Relaxed structures from a DFT study of interstitial W in Te (P3121)

They can include metastable forms and reference structures, such as a clean host or a free molecule. Learned potentials proposed many of the starting structures, and made any amorphous part.

A periodic cell (Te54W, charge +1, net moment 1 μB), relaxed in r2SCAN+rVV10 with forces of up to 0.13 eV/Å left:
55
Lattice="-13.4167 0 0 -6.7084 -11.6192 0 -6.7084 3.8731 11.8911" pbc="T T T"
Te -16.815 -7.727 1.907
Te -7.786 -7.736 1.938
Te -10.107 -4.019 1.916
Te -14.51 -3.879 1.872
Te -3.29 -0.012 1.946
Te -12.281 0.168 1.887
Te -5.524 -3.877 1.958
Te -7.757 0.042 1.96
Te -12.073 -7.627 2.096
Te -11.809 -2.736 3.774
Te -18.493 -6.693 3.905
W -11.642 -5.431 3.852
Te -16.213 -2.851 3.872
Te -7.274 -2.854 3.917
Te -9.507 1.036 3.928
Te -5.014 1.006 3.928
Te -14.016 1.068 3.881
Te -13.993 -6.771 3.971
Te -9.339 -6.686 4.199
Te -18.545 -8.817 5.933
Te -16.249 -4.964 5.899
Te -18.487 -1.138 5.919
Te -13.967 -1.106 5.874
Te -9.549 -1.124 5.938
Te -14.042 -8.985 6.02
Te -20.655 -4.891 6
Te -23.012 -8.997 6.05
Te -11.916 -5.162 6.349
Te -21.206 -7.773 7.941
Te -16.749 -7.758 7.906
Te -16.703 -0.071 7.909
Te -7.755 -0.062 7.915
Te -12.205 -0.013 7.877
Te -12.268 -7.961 8.004
Te -18.807 -3.877 7.952
Te -14.494 -3.85 7.956
Te -9.826 -3.79 8.052
Te -11.781 -2.792 9.844
Te -18.521 0.968 9.841
Te -13.971 1.002 9.835
Te -9.521 1.029 9.84
Te -22.988 -6.707 9.86
Te -18.503 -6.701 9.866
Te -14.056 -6.699 9.864
Te -20.679 -2.863 9.882
Te -16.229 -2.79 9.914
Te -20.779 -4.958 11.786
Te -11.927 -4.923 11.846
Te -18.66 -1.253 11.766
Te -13.993 -1.115 11.842
Te -9.631 -1.1 11.823
Te -16.252 -4.958 11.865
Te -11.794 2.772 11.867
Te -7.331 2.806 11.861
Te -16.255 2.851 11.866

A periodic cell (Te54W, charge +1, net moment 3 μB), relaxed in r2SCAN+rVV10:
55
Lattice="-13.4167 0 0 -6.7084 -11.6192 0 -6.7084 3.8731 11.8911" pbc="T T T"
Te -14.021 -8.921 0.029
Te -11.728 -4.971 0.035
Te -2.968 -4.839 0.062
Te -5.425 -3.898 1.842
Te -12.174 -7.79 1.95
Te -7.779 -7.757 1.943
Te -7.736 0.023 1.901
Te -16.662 -7.715 1.968
Te -9.881 -3.867 1.972
Te -14.399 -3.813 1.966
Te -12.193 0.049 1.956
Te -3.334 -0.005 1.977
Te -7.223 -2.708 3.703
Te -18.42 -6.692 3.912
Te -9.581 -6.722 3.888
Te -13.967 -6.632 3.882
Te -16.196 -2.868 3.92
Te -11.703 -2.849 3.913
Te -14 1.046 3.895
Te -5.137 1.026 3.879
Te -9.483 1.061 3.89
Te -11.762 -4.952 5.834
Te -9.634 -8.853 5.891
Te -18.476 -8.826 5.906
Te -13.986 -8.723 5.861
Te -16.076 -5.008 5.87
Te -7.292 -4.679 5.853
Te -14.037 -1.07 5.903
Te -5.291 -1.298 5.959
Te -9.579 -1.08 5.986
W -7.488 -2.476 7.594
Te -21.259 -7.753 7.848
Te -16.71 -7.765 7.906
Te -12.201 -7.703 7.882
Te -18.719 -4.03 7.893
Te -14.353 -3.868 7.876
Te -16.873 -0.074 7.878
Te -12.291 0.029 7.902
Te -9.9 -3.777 8.034
Te -7.842 0.205 8.002
Te -22.949 -6.697 9.839
Te -18.5 -6.692 9.833
Te -13.971 -6.66 9.842
Te -16.197 -2.863 9.817
Te -14.093 1.064 9.803
Te -18.529 1.007 9.851
Te -11.767 -2.698 9.975
Te -9.723 1.179 10.024
Te -20.725 -2.582 10.206
Te -14.037 -1.084 11.774
Te -16.296 2.798 11.835
Te -16.242 -4.976 11.86
Te -11.771 -4.871 11.878
Te -11.832 2.79 11.862
Te -7.287 2.875 11.877

A periodic cell (Te54W, charge +3, net moment 1 μB), relaxed in r2SCAN+rVV10 with forces of up to 0.11 eV/Å left:
55
Lattice="-13.4167 0 0 -6.7084 -11.6192 0 -6.7084 3.8731 11.8911" pbc="T T T"
Te -9.552 -8.834 0.034
Te -5.225 -8.757 0.017
Te -5.066 -1.115 0.009
Te -9.48 -0.975 0.024
Te -7.716 -7.755 1.92
Te -10.069 -4.037 1.855
Te -14.507 -3.883 1.93
Te -12.24 0.161 1.922
Te -16.824 -7.694 1.96
Te -12.152 -7.578 2.02
Te -5.486 -3.865 1.98
Te -3.259 -0.038 1.979
Te -7.714 0.068 1.996
W -11.63 -5.408 3.842
Te -11.719 -2.753 3.759
Te -16.213 -2.824 3.922
Te -7.264 -2.839 3.921
Te -13.98 1.053 3.921
Te -14.007 -6.757 4.006
Te -18.496 -6.655 3.95
Te -4.977 1.01 3.954
Te -9.468 1.078 3.966
Te -9.312 -6.732 4.189
Te -18.468 -1.123 5.928
Te -13.92 -1.105 5.898
Te -14.024 -8.975 6.024
Te -18.524 -8.815 5.964
Te -20.633 -4.868 6.007
Te -16.242 -4.936 5.954
Te -9.498 -1.086 5.963
Te -22.988 -8.975 6.106
Te -11.953 -5.163 6.374
Te -21.083 -7.771 7.927
Te -16.716 -7.759 7.933
Te -18.808 -3.855 7.947
Te -16.673 -0.036 7.914
Te -12.159 -0.001 7.899
Te -12.244 -7.921 8.032
Te -14.517 -3.839 8.002
Te -9.824 -3.794 8.038
Te -7.725 -0.028 7.967
Te -20.75 -2.839 9.839
Te -13.933 1.015 9.846
Te -18.496 1.052 9.834
Te -18.455 -6.721 9.883
Te -14.051 -6.685 9.919
Te -22.857 -6.624 9.909
Te -11.757 -2.737 9.883
Te -9.512 1.061 9.893
Te -16.25 -2.797 9.96
Te -20.916 -4.994 11.707
Te -18.668 -1.197 11.767
Te -13.954 -1.094 11.85
Te -9.61 -1.096 11.855
Te -20.717 2.807 11.878

A periodic cell (Te54W, charge +3, net moment 1 μB), relaxed in r2SCAN+rVV10 with forces of up to 0.10 eV/Å left:
55
Lattice="-13.4167 0 0 -6.7084 -11.6192 0 -6.7084 3.8731 11.8911" pbc="T T T"
Te -9.568 -8.844 0.011
Te -5.254 -8.758 0.006
Te -9.501 -0.984 0.001
Te -10.106 -4.052 1.838
Te -7.739 -7.762 1.896
Te -16.838 -7.711 1.948
Te -14.452 -3.933 1.946
Te -12.245 0.166 1.903
Te -12.194 -7.624 1.991
Te -5.494 -3.88 1.963
Te -3.267 -0.062 1.96
Te -7.73 0.053 1.973
Te -11.747 -2.736 3.735
W -11.729 -5.406 3.788
Te -18.506 -6.666 3.94
Te -16.189 -2.873 3.923
Te -7.281 -2.855 3.897
Te -13.994 1.045 3.9
Te -4.984 0.981 3.932
Te -9.484 1.056 3.95
Te -14.059 -6.829 3.993
Te -9.382 -6.704 4.147
Te -18.54 -8.828 5.949
Te -16.247 -4.971 5.947
Te -18.477 -1.151 5.907
Te -13.933 -1.114 5.882
Te -9.526 -1.113 5.941
Te -14.04 -9.021 6.011
Te -20.662 -4.886 5.982
Te -23.015 -8.949 6.062
Te -12.018 -5.163 6.324
Te -21.117 -7.771 7.902
Te -16.734 -7.78 7.924
Te -18.841 -3.875 7.929
Te -7.739 -0.056 7.943
Te -16.691 -0.044 7.889
Te -12.176 -0.006 7.885
Te -12.251 -7.926 8.004
Te -14.529 -3.85 7.998
Te -9.873 -3.811 8.003
Te -20.775 -2.853 9.813
Te -18.511 1.049 9.803
Te -13.953 1.01 9.829
Te -18.474 -6.737 9.869
Te -14.067 -6.705 9.904
Te -22.882 -6.629 9.891
Te -16.273 -2.804 9.944
Te -11.774 -2.735 9.868
Te -9.506 1.022 9.889
Te -20.929 -5.003 11.7
Te -18.689 -1.204 11.733
Te -13.969 -1.094 11.835
Te -9.592 -1.133 11.848
Te -11.786 2.742 11.884
Te -20.714 2.797 11.863

A periodic cell (Te117W), relaxed in r2SCAN+rVV10:
118
Lattice="11.1806 11.6192 5.9455 -11.1806 11.6192 -5.9455 -6.7084 11.6192 11.8911" pbc="T T T"
Te -10.031 11.607 -3.965
Te -7.386 12.696 -1.962
Te -9.612 16.518 -2.005
Te -5.092 16.537 -2.015
Te -5.148 8.882 -1.884
Te -7.359 18.314 -0.126
Te -0.692 6.647 0.001
Te -5.093 6.77 0.009
Te -7.372 10.652 0.011
Te -9.618 14.462 -0.017
Te -5.163 14.516 0.018
Te -0.63 14.492 0
Te -11.828 18.31 -0.03
Te -2.81 18.33 -0.038
Te -0.627 22.218 -0.013
Te -2.959 10.641 0.062
Te -5.523 19.354 1.798
Te 1.101 7.702 1.942
Te -9.99 19.367 1.898
Te -1.085 3.831 1.977
Te 3.366 3.859 1.964
Te -3.28 7.755 1.983
Te -5.578 11.67 1.996
Te -1.099 11.66 1.997
Te 3.526 11.729 2.036
Te -12.237 15.49 1.967
Te -7.845 15.499 1.973
Te -3.324 15.517 1.979
Te 1.194 15.512 1.959
Te -14.457 19.394 1.981
Te -1.024 19.369 1.955
Te 3.454 19.408 1.986
Te -3.372 23.176 2.025
Te -7.31 20.526 3.622
Te 3.853 8.783 3.885
Te 1.645 12.739 3.945
Te -9.639 16.52 3.937
Te -0.595 16.552 3.946
Te 3.869 16.59 3.933
Te -2.827 20.3 3.947
Te -11.732 20.387 3.914
Te -2.862 4.864 3.964
Te -5.07 8.806 3.964
Te -0.622 8.761 3.954
Te -7.381 12.686 3.986
Te -2.868 12.672 3.991
Te 6.145 12.694 3.974
Te -5.071 16.538 3.966
Te 1.635 20.412 3.951
Te -5.139 24.147 4.01
Te -0.651 24.254 3.959
Te -7.319 18.656 5.767
Te -7.334 10.622 5.948
Te 6.086 10.585 5.904
Te 1.636 10.667 5.883
Te -9.599 14.49 5.926
Te -0.617 14.488 5.931
Te 3.876 14.528 5.915
Te -2.746 18.262 5.937
Te 1.658 18.342 5.939
Te -11.698 18.41 5.94
Te -14.023 22.217 5.941
Te -9.593 22.182 5.933
Te -0.644 22.188 5.926
Te -2.873 26.054 5.943
Te -7.282 26.157 5.892
Te -2.835 10.611 5.96
Te 8.305 14.374 5.978
Te -5.117 14.503 5.954
Te -5.27 21.928 6.002
W -7.758 20.721 7.542
Te 3.437 11.757 7.828
Te -5.546 11.65 7.931
Te -1.034 11.655 7.92
Te -7.808 15.523 7.895
Te 1.169 15.525 7.91
Te 5.679 15.507 7.91
Te -0.979 19.343 7.911
Te 3.431 19.386 7.933
Te -3.466 23.138 7.914
Te 1.119 23.24 7.908
Te -10.006 27.1 7.917
Te -5.512 27.136 7.914
Te -3.355 15.516 7.954
Te -5.499 19.282 8.039
Te -12.285 23.256 7.951
Te -7.987 23.383 7.97
Te -9.85 19.294 8.133
Te 1.702 12.775 9.779
Te -7.33 12.672 9.909
Te -2.835 12.653 9.904
Te -9.563 16.465 9.944
Te -0.62 16.527 9.921
Te 3.896 16.584 9.873
Te -2.733 20.4 9.907
Te 1.631 20.418 9.916
Te -5.134 24.246 9.912
Te -0.682 24.259 9.886
Te -7.301 28.157 9.896
Te -2.802 28.201 9.908
Te -5.072 32.038 9.905
Te -5.163 16.521 9.953
Te -7.092 20.681 10.106
Te -9.782 24.355 10.068
Te -5.127 14.412 11.899
Te -0.6 14.449 11.878
Te -2.821 18.338 11.871
Te 1.642 18.354 11.882
Te 6.114 18.368 11.882
Te -0.615 22.216 11.874
Te -2.804 26.148 11.875
Te -5.048 29.985 11.889
Te -4.958 22.291 11.99
Te -1.033 19.364 13.848
Te 3.443 19.373 13.855
Te 1.187 23.263 13.868
Te -1.032 27.162 13.866
Te 1.65 20.4 15.829

A periodic cell (Te117W, charge -2), relaxed in r2SCAN+rVV10:
118
Lattice="11.1806 11.6192 5.9455 -11.1806 11.6192 -5.9455 -6.7084 11.6192 11.8911" pbc="T T T"
Te -9.949 11.552 -4.008
Te -7.307 12.568 -1.997
Te -9.512 16.5 -1.99
Te -5.106 16.502 -2.016
Te -4.872 8.866 -1.874
Te -5.005 6.738 0.045
Te -0.53 6.781 0.029
Te -7.346 10.536 0
Te -2.82 10.579 0.002
Te -9.554 14.447 -0.005
Te -0.699 14.376 -0.037
Te -5.086 14.456 -0.03
Te -11.732 18.305 -0.007
Te -7.255 18.327 0.022
Te -2.798 18.353 0.014
Te -0.574 22.17 -0.02
Te -14.391 19.299 1.761
Te 3.429 3.848 1.932
Te -3.306 15.522 1.95
Te -1.011 3.873 1.966
Te -3.247 7.784 2.008
Te 1.25 7.787 2.012
Te -5.549 11.606 1.971
Te 3.447 11.626 2.029
Te -1.029 11.653 2.019
Te 1.114 15.382 1.993
Te -7.756 15.485 1.955
Te -12.258 15.604 2.03
Te -5.483 19.398 1.992
Te -0.948 19.385 1.986
Te -3.233 23.266 2.003
Te -10.15 19.351 2.091
Te 3.767 18.997 2.344
Te -2.8 4.915 3.943
Te -5.1 8.8 3.922
Te -2.862 12.713 3.926
Te -9.515 16.532 3.945
Te -0.631 16.482 3.948
Te -5.087 16.582 3.925
Te 1.637 20.346 3.928
Te -2.82 20.445 3.941
Te -0.571 24.286 3.944
Te -0.556 8.803 3.982
Te 3.906 8.773 3.997
Te -7.295 12.637 3.984
Te 1.667 12.568 4.042
Te 6.14 12.619 3.986
Te -7.312 20.399 3.982
Te -12.139 20.563 3.966
Te -9.617 24.182 3.998
Te -5.043 24.295 3.97
Te 3.846 16.292 4.088
W -13.9 19.136 5.707
Te -2.873 10.656 5.909
Te -5.076 14.542 5.925
Te -2.883 18.335 5.941
Te 1.58 18.293 5.915
Te -0.635 22.202 5.877
Te -7.388 25.993 5.904
Te 1.633 10.463 6.043
Te -7.262 10.607 5.973
Te 6.159 10.565 5.998
Te -0.686 14.384 5.96
Te 8.351 14.445 5.966
Te -9.505 14.455 5.956
Te -7.28 18.351 5.979
Te -14.124 21.847 6.035
Te -9.633 22.099 5.954
Te -5.078 22.234 5.954
Te -2.805 26.163 5.989
Te 3.831 14.225 6.061
Te -11.572 18.063 6.196
Te -1.2 11.818 7.905
Te 1.132 15.424 7.916
Te 5.619 15.444 7.938
Te -7.742 15.504 7.94
Te -3.321 15.71 7.854
Te 3.353 19.335 7.912
Te -5.479 19.441 7.936
Te -1.079 19.381 7.916
Te -12.269 23.103 7.918
Te -7.788 23.206 7.901
Te 1.141 23.244 7.909
Te -3.294 23.284 7.931
Te -10.092 27.014 7.865
Te -5.67 27.099 7.903
Te 3.391 11.493 8.015
Te -5.428 11.693 7.966
Te -9.806 19.419 8.1
Te -3.009 12.873 9.785
Te -7.533 28.015 9.843
Te -7.276 12.632 9.915
Te 3.804 16.447 9.881
Te -9.505 16.522 9.945
Te -0.627 16.507 9.895
Te -5.084 16.652 9.865
Te -2.826 20.436 9.913
Te 1.597 20.378 9.898
Te -9.574 24.229 9.874
Te -5.072 24.32 9.915
Te -0.601 24.327 9.891
Te -4.832 31.741 9.937
Te -7.215 20.501 9.956
Te -2.971 28.371 10.058
Te -0.753 14.369 11.794
Te -5.061 14.481 11.816
Te 6.091 18.308 11.769
Te 1.593 18.29 11.861
Te -2.835 18.358 11.894
Te -5.053 22.252 11.909
Te -0.584 22.255 11.886
Te -2.838 26.099 11.961
Te -5.243 29.721 11.977
Te 3.38 19.319 13.84
Te -1.042 19.375 13.882
Te 1.222 23.238 13.864
Te -1.064 26.963 13.962
Te 1.651 20.376 15.84

A periodic cell (Te117W, charge -1, net moment 1 μB), relaxed in r2SCAN+rVV10:
118
Lattice="11.1806 11.6192 5.9455 -11.1806 11.6192 -5.9455 -6.7084 11.6192 11.8911" pbc="T T T"
Te -9.892 11.589 -4.003
Te -5.052 8.761 -2.008
Te -7.22 12.612 -2
Te -9.537 16.48 -1.989
Te -5.051 16.52 -1.988
Te -11.856 18.233 -0.059
Te -5.056 6.701 -0.026
Te -0.611 6.702 -0.006
Te -7.233 10.575 0.004
Te -2.801 10.622 0
Te -9.534 14.427 -0.011
Te -5.046 14.476 -0.009
Te -7.327 18.331 0.006
Te -2.926 18.398 0.029
Te -0.526 22.184 -0.032
Te -0.802 14.606 0.13
Te 1.185 7.728 1.94
Te -10.055 19.279 1.922
Te -3.265 23.21 1.855
Te 3.447 3.84 1.988
Te -3.27 7.703 1.967
Te -5.463 11.626 1.991
Te -1.018 11.611 1.993
Te 3.403 11.598 1.951
Te -12.282 15.427 2.022
Te -7.749 15.477 1.965
Te 1.115 15.546 2.048
Te -3.311 15.553 2.007
Te -14.41 19.342 1.987
Te 3.483 19.314 1.967
Te -5.588 19.391 2.008
Te -1.083 19.37 1.992
Te -1.135 3.83 2.056
Te -5.071 24.333 3.724
Te -5.069 8.734 3.93
Te -0.636 8.701 3.937
Te 3.863 8.75 3.945
Te 1.623 12.605 3.947
Te 6.126 12.639 3.92
Te -9.543 16.491 3.95
Te -11.893 20.236 3.9
Te -0.517 24.143 3.934
Te -2.961 4.808 4.017
Te -7.271 12.641 3.97
Te -2.815 12.65 3.974
Te -0.644 16.545 4.048
Te 3.903 16.529 3.962
Te -5.141 16.565 4.006
Te -7.441 20.429 3.977
Te -2.832 20.398 3.981
Te 1.698 20.377 3.957
Te -9.719 21.996 5.778
Te 1.554 10.499 5.878
Te -7.285 10.571 5.935
Te -2.863 10.575 5.915
Te 6.087 10.558 5.874
Te 3.863 14.457 5.917
Te 8.358 14.458 5.931
Te -11.774 18.212 5.923
Te -0.381 22.077 5.883
Te -13.983 22.172 5.947
Te -5.052 22.477 5.923
Te -7.352 25.688 5.915
Te -9.5 14.458 5.951
Te -5.063 14.486 5.956
Te -0.566 14.473 5.996
Te 1.675 18.323 5.955
Te -7.357 18.379 5.955
Te -2.864 18.358 5.97
Te -3.007 25.809 6.051
W -5.24 24.842 7.639
Te 3.333 11.535 7.862
Te -5.48 11.594 7.905
Te -1.037 11.574 7.927
Te -7.698 15.485 7.947
Te -3.28 15.504 7.949
Te 5.653 15.494 7.901
Te 3.471 19.323 7.937
Te -9.965 19.37 7.898
Te -5.559 19.403 7.92
Te -12.125 23.184 7.889
Te -3.09 23.168 7.895
Te 1.298 23.187 7.897
Te -9.936 27.081 7.928
Te 1.243 15.492 7.967
Te -1.069 19.363 7.955
Te -7.517 23.284 8.012
Te -5.435 27.4 8.134
Te 1.488 12.438 9.842
Te -7.26 12.626 9.895
Te -2.82 12.616 9.918
Te -5.075 16.543 9.929
Te -0.572 16.5 9.933
Te -9.455 16.552 9.93
Te 1.675 20.339 9.91
Te -2.874 20.438 9.923
Te -7.305 20.464 9.898
Te -0.54 24.221 9.883
Te -9.452 24.308 9.931
Te -5.033 31.993 9.901
Te 3.935 16.334 9.999
Te -2.752 28.142 9.965
Te -7.464 28.261 10.068
Te -5.044 24.73 10.223
Te 6.092 18.318 11.845
Te -5.075 22.222 11.841
Te -0.561 14.432 11.899
Te -5.063 14.467 11.9
Te -2.852 18.314 11.896
Te 1.657 18.295 11.898
Te -0.578 22.173 11.872
Te -5.084 29.953 11.907
Te -2.724 26.115 11.988
Te 1.211 23.221 13.847
Te -1.053 19.34 13.861
Te 3.438 19.348 13.878
Te -0.907 27.147 13.958
Te 1.637 20.419 15.844

A periodic cell (Te117W, charge +1, net moment 1 μB), relaxed in r2SCAN+rVV10:
118
Lattice="11.1806 11.6192 5.9455 -11.1806 11.6192 -5.9455 -6.7084 11.6192 11.8911" pbc="T T T"
Te -10.011 11.597 -3.963
Te -7.36 12.692 -1.961
Te -9.564 16.512 -1.999
Te -5.068 16.545 -2.018
Te -5.112 8.893 -1.862
Te -7.312 18.313 -0.096
Te -0.611 6.677 -0.014
Te -5.056 6.773 0.029
Te -7.318 10.63 0.013
Te -9.579 14.454 -0.01
Te -5.131 14.52 0.017
Te -0.589 14.489 0.01
Te -11.789 18.312 -0.029
Te -2.788 18.32 -0.032
Te -0.608 22.194 -0.005
Te -2.989 10.704 0.128
Te -5.464 19.343 1.828
Te -9.969 19.36 1.906
Te -1.037 3.84 1.973
Te 3.399 3.846 1.967
Te 1.162 7.716 1.953
Te -3.243 7.756 1.999
Te -5.544 11.676 2.005
Te -1.072 11.675 2.029
Te 3.527 11.676 2.013
Te -12.214 15.488 1.965
Te -7.804 15.488 1.977
Te -3.272 15.493 1.978
Te 1.248 15.487 1.967
Te -0.983 19.345 1.955
Te -14.435 19.391 1.994
Te 3.462 19.399 1.998
Te -3.332 23.168 2.017
Te -7.235 20.514 3.683
Te 3.881 8.772 3.896
Te 1.68 12.699 3.944
Te -9.602 16.522 3.941
Te 3.899 16.572 3.944
Te -2.783 20.289 3.945
Te -11.692 20.412 3.922
Te -2.821 4.869 3.964
Te -5.042 8.805 3.974
Te -0.588 8.767 3.953
Te -7.371 12.678 4.005
Te -2.846 12.673 4.024
Te 6.157 12.675 3.969
Te -5.035 16.498 3.963
Te -0.536 16.512 3.958
Te 1.652 20.403 3.966
Te -5.1 24.192 3.981
Te -0.627 24.245 3.964
Te -7.339 18.572 5.804
Te 1.663 10.626 5.891
Te 6.116 10.574 5.905
Te -0.571 14.445 5.948
Te -9.579 14.484 5.935
Te 3.919 14.509 5.921
Te -2.675 18.223 5.904
Te -11.681 18.413 5.929
Te -0.612 22.179 5.932
Te -2.841 26.059 5.945
Te -7.232 26.16 5.896
Te -7.305 10.604 5.951
Te -2.812 10.595 5.976
Te 8.345 14.359 5.993
Te -5.093 14.469 5.958
Te 1.681 18.337 5.957
Te -5.217 21.994 5.963
Te -14.003 22.208 5.952
Te -9.558 22.194 5.986
W -7.726 20.712 7.605
Te 3.486 11.693 7.832
Te -5.448 19.267 7.817
Te -5.522 11.631 7.94
Te -1.014 11.638 7.934
Te -7.791 15.508 7.911
Te -3.301 15.478 7.943
Te 1.218 15.471 7.94
Te 5.717 15.511 7.907
Te -0.984 19.33 7.913
Te 3.449 19.381 7.945
Te -3.423 23.142 7.917
Te 1.147 23.232 7.918
Te -9.976 27.098 7.925
Te -5.477 27.136 7.924
Te -12.267 23.25 7.963
Te -7.912 23.393 7.995
Te -9.882 19.264 8.149
Te 1.75 12.751 9.784
Te -7.322 12.643 9.914
Te -2.817 12.648 9.916
Te -5.105 16.511 9.921
Te -0.589 16.499 9.931
Te 3.934 16.587 9.877
Te -2.831 20.344 9.868
Te 1.643 20.409 9.924
Te -5.113 24.238 9.913
Te -0.654 24.261 9.888
Te -7.268 28.158 9.904
Te -2.766 28.197 9.921
Te -5.047 32.034 9.918
Te -9.54 16.444 9.968
Te -9.74 24.383 10.086
Te -7.289 20.738 10.188
Te -5.094 14.419 11.894
Te -0.571 14.434 11.891
Te -2.825 18.293 11.859
Te 1.669 18.338 11.883
Te 6.145 18.364 11.892
Te -0.606 22.213 11.872
Te -2.772 26.127 11.881
Te -5.02 29.971 11.901
Te -4.99 22.252 11.964
Te -1.035 19.345 13.827
Te 3.456 19.363 13.86
Te 1.198 23.234 13.856
Te -1.005 27.14 13.874
Te 1.661 20.386 15.831

A periodic cell (Te117W, charge +3, net moment 1 μB), relaxed in r2SCAN+rVV10:
118
Lattice="11.1806 11.6192 5.9455 -11.1806 11.6192 -5.9455 -6.7084 11.6192 11.8911" pbc="T T T"
Te -9.865 11.707 -3.965
Te -5.107 8.68 -1.961
Te -5.138 16.453 -1.954
Te -9.758 16.556 -1.75
Te -7.528 12.692 -1.713
Te -5.108 6.641 0.035
Te -0.591 6.698 -0.017
Te -2.846 10.531 0.032
Te -0.647 14.405 -0.003
Te -11.715 18.273 -0.035
Te -7.316 18.308 0.033
Te -2.86 18.344 0.005
Te -0.477 22.268 -0.014
Te -7.378 10.532 0.111
Te -5.109 14.419 0.057
Te -9.653 14.455 0.148
Te 3.374 3.847 1.926
Te -1.143 3.876 2.039
Te -3.318 7.715 1.995
Te 1.197 7.709 1.965
Te -5.558 11.586 2.039
Te -1.038 11.558 1.999
Te 3.416 11.577 2.006
Te -12.301 15.472 2.035
Te -3.294 15.481 1.979
Te 1.138 15.466 1.967
Te 3.385 19.187 2.039
Te -14.447 19.316 1.986
Te -9.917 19.322 1.992
Te -5.505 19.354 1.991
Te -1.064 19.371 1.985
Te -3.263 23.235 1.979
Te -7.776 15.476 2.062
Te -0.585 8.779 3.91
Te -0.644 16.534 3.939
Te -5.087 16.56 3.931
Te -2.842 20.466 3.916
Te -5.071 24.269 3.946
Te -2.915 4.914 4.007
Te -5.091 8.752 3.979
Te 3.859 8.756 3.985
Te -7.354 12.619 4.002
Te -2.835 12.63 3.96
Te 1.626 12.624 3.977
Te 6.092 12.643 3.973
Te -9.575 16.5 4.025
Te 3.81 16.468 3.992
Te -11.749 20.322 3.963
Te 1.623 20.336 3.972
Te -7.326 20.389 3.959
Te -0.603 24.32 3.963
Te -2.8 10.582 5.945
Te 6.129 10.566 5.95
Te -0.629 14.449 5.906
Te -5.097 14.485 5.896
Te -7.339 18.333 5.945
Te 1.571 18.283 5.949
Te -2.875 18.376 5.93
Te -5.084 22.216 5.935
Te -0.592 22.248 5.918
Te -7.328 26.049 5.928
Te 1.609 10.553 5.973
Te -9.594 14.409 5.983
Te 3.844 14.402 5.97
Te 8.328 14.446 5.957
Te -11.794 18.285 5.958
Te -9.583 22.192 5.973
Te -2.886 26.055 5.978
Te -13.967 22.142 6.131
W -14.011 24.823 6.148
Te -5.624 11.561 7.833
Te -3.275 15.673 7.789
Te 3.466 11.549 7.918
Te -0.997 11.625 7.884
Te -7.796 15.487 7.926
Te 1.14 15.523 7.877
Te 5.62 15.488 7.927
Te -10.018 19.338 7.939
Te 3.375 19.317 7.935
Te -5.56 19.442 7.911
Te -1.076 19.405 7.924
Te -7.786 23.218 7.947
Te -3.304 23.244 7.933
Te -5.58 27.073 7.918
Te 1.154 23.232 7.965
Te -10.031 27.085 8.005
Te -12.431 23.447 8.091
Te -3.112 12.872 9.529
Te -0.669 16.697 9.747
Te -5.049 16.779 9.71
Te 1.672 12.57 9.88
Te -7.286 12.683 9.874
Te -9.564 16.509 9.912
Te 3.837 16.515 9.914
Te -7.355 20.419 9.927
Te 1.581 20.362 9.905
Te -2.858 20.459 9.93
Te -5.094 24.266 9.917
Te -0.652 24.271 9.94
Te -7.443 28.079 9.872
Te -9.529 24.233 9.967
Te -2.908 28.133 9.962
Te -5.003 32.041 9.953
Te -0.494 14.433 11.669
Te -5.131 14.643 11.777
Te 1.597 18.305 11.907
Te 6.11 18.299 11.91
Te -2.817 18.361 11.89
Te 3.766 22.101 11.857
Te -5.075 22.192 11.9
Te -0.635 22.18 11.908
Te -2.878 26.051 11.926
Te -5.111 29.928 11.89
Te 3.376 19.337 13.874
Te -1.058 19.356 13.897
Te 1.152 23.214 13.886
Te -1.089 27.078 13.905
Te 1.635 20.418 15.874
